Relaxed structures: NbSiC2

Biaxial strain was applied to NbSiC2 in the (0001) plane. Positive strain is tensile. Indices refer to the conventional cell of the ordered crystal (P3m1). The atoms and the rest of the lattice relaxed, so that the only stress is the imposed one.

NbSiC2 (P3m1), relaxed in PBE (GPAW):
{"group": "P3m1", "cell": {"a": 3.212, "c": 16.581}, "sites": [["C", "1a", 0, 0, 0.2115], ["C", "1a", 0, 0, 0.5454], ["C", "1b", "1/3", "2/3", 0.3628], ["C", "1b", "1/3", "2/3", 0.8787], ["C", "1c", "2/3", "1/3", 0.0607], ["C", "1c", "2/3", "1/3", 0.6954], ["Nb", "1b", "1/3", "2/3", 0.0033], ["Nb", "1b", "1/3", "2/3", 0.4929], ["Nb", "1c", "2/3", "1/3", 0.8276], ["Si", "1a", 0, 0, 0.328], ["Si", "1a", 0, 0, 0.6644], ["Si", "1c", "2/3", "1/3", 0.1755]]}

NbSiC2 (P3m1), -2% biaxial strain in the (0001) plane, relaxed in PBE (GPAW):
{"group": "P3m1", "cell": {"a": 3.147, "c": 16.77}, "sites": [["C", "1a", 0, 0, 0.2122], ["C", "1a", 0, 0, 0.5463], ["C", "1b", "1/3", "2/3", 0.3625], ["C", "1b", "1/3", "2/3", 0.8805], ["C", "1c", "2/3", "1/3", 0.0629], ["C", "1c", "2/3", "1/3", 0.6949], ["Nb", "1b", "1/3", "2/3", 0.0032], ["Nb", "1b", "1/3", "2/3", 0.4914], ["Nb", "1c", "2/3", "1/3", 0.8256], ["Si", "1a", 0, 0, 0.3273], ["Si", "1a", 0, 0, 0.6633], ["Si", "1c", "2/3", "1/3", 0.176]]}

NbSiC2 (P3m1), -1% biaxial strain in the (0001) plane, relaxed in PBE (GPAW):
{"group": "P3m1", "cell": {"a": 3.179, "c": 16.675}, "sites": [["C", "1a", 0, 0, 0.2119], ["C", "1a", 0, 0, 0.5459], ["C", "1b", "1/3", "2/3", 0.3627], ["C", "1b", "1/3", "2/3", 0.8795], ["C", "1c", "2/3", "1/3", 0.0618], ["C", "1c", "2/3", "1/3", 0.6951], ["Nb", "1b", "1/3", "2/3", 0.0032], ["Nb", "1b", "1/3", "2/3", 0.4922], ["Nb", "1c", "2/3", "1/3", 0.8266], ["Si", "1a", 0, 0, 0.3277], ["Si", "1a", 0, 0, 0.6639], ["Si", "1c", "2/3", "1/3", 0.1758]]}

NbSiC2 (P3m1), +1% biaxial strain in the (0001) plane, relaxed in PBE (GPAW):
{"group": "P3m1", "cell": {"a": 3.244, "c": 16.487}, "sites": [["C", "1a", 0, 0, 0.2112], ["C", "1a", 0, 0, 0.5451], ["C", "1b", "1/3", "2/3", 0.363], ["C", "1b", "1/3", "2/3", 0.8779], ["C", "1c", "2/3", "1/3", 0.0596], ["C", "1c", "2/3", "1/3", 0.6957], ["Nb", "1b", "1/3", "2/3", 0.0033], ["Nb", "1b", "1/3", "2/3", 0.4937], ["Nb", "1c", "2/3", "1/3", 0.8286], ["Si", "1a", 0, 0, 0.3283], ["Si", "1a", 0, 0, 0.6649], ["Si", "1c", "2/3", "1/3", 0.1752]]}

NbSiC2 (P3m1), +2% biaxial strain in the (0001) plane, relaxed in PBE (GPAW):
{"group": "P3m1", "cell": {"a": 3.276, "c": 16.394}, "sites": [["C", "1a", 0, 0, 0.2109], ["C", "1a", 0, 0, 0.5447], ["C", "1b", "1/3", "2/3", 0.3632], ["C", "1b", "1/3", "2/3", 0.8772], ["C", "1c", "2/3", "1/3", 0.0584], ["C", "1c", "2/3", "1/3", 0.696], ["Nb", "1b", "1/3", "2/3", 0.0033], ["Nb", "1b", "1/3", "2/3", 0.4944], ["Nb", "1c", "2/3", "1/3", 0.8296], ["Si", "1a", 0, 0, 0.3285], ["Si", "1a", 0, 0, 0.6652], ["Si", "1c", "2/3", "1/3", 0.1748]]}

NbSiC2 (P3m1), +2% biaxial strain in the (0001) plane, other dimensions held, relaxed in PBE (GPAW):
{"group": "P3m1", "cell": {"a": 3.276, "c": 16.581}, "sites": [["C", "1a", 0, 0, 0.211], ["C", "1a", 0, 0, 0.5447], ["C", "1b", "1/3", "2/3", 0.3632], ["C", "1b", "1/3", "2/3", 0.8776], ["C", "1c", "2/3", "1/3", 0.0588], ["C", "1c", "2/3", "1/3", 0.6962], ["Nb", "1b", "1/3", "2/3", 0.0033], ["Nb", "1b", "1/3", "2/3", 0.494], ["Nb", "1c", "2/3", "1/3", 0.8295], ["Si", "1a", 0, 0, 0.3282], ["Si", "1a", 0, 0, 0.665], ["Si", "1c", "2/3", "1/3", 0.1747]]}
